Relaxed structures: In2PSb

In In2PSb, every Sb atom was replaced by As or Bi. Each began in the structure of In2PSb, and the atoms and the lattice relaxed within its symmetry.

In2PBi (R3m), relaxed in PBEsol (VASP):
{"group": "R3m", "cell": {"a": 4.428, "c": 22.097}, "sites": [["Bi", "3a", 0, 0, 0.8774], ["In", "3a", 0, 0, 0.0092], ["In", "3a", 0, 0, 0.4893], ["P", "3a", 0, 0, 0.3741]]}

In2PBi (R3m), held on the lattice of In2PSb, relaxed in PBEsol (VASP):
{"group": "R3m", "cell": {"a": 4.379, "c": 21.577}, "sites": [["Bi", "3a", 0, 0, 0.8776], ["In", "3a", 0, 0, 0.0098], ["In", "3a", 0, 0, 0.4895], ["P", "3a", 0, 0, 0.3731]]}
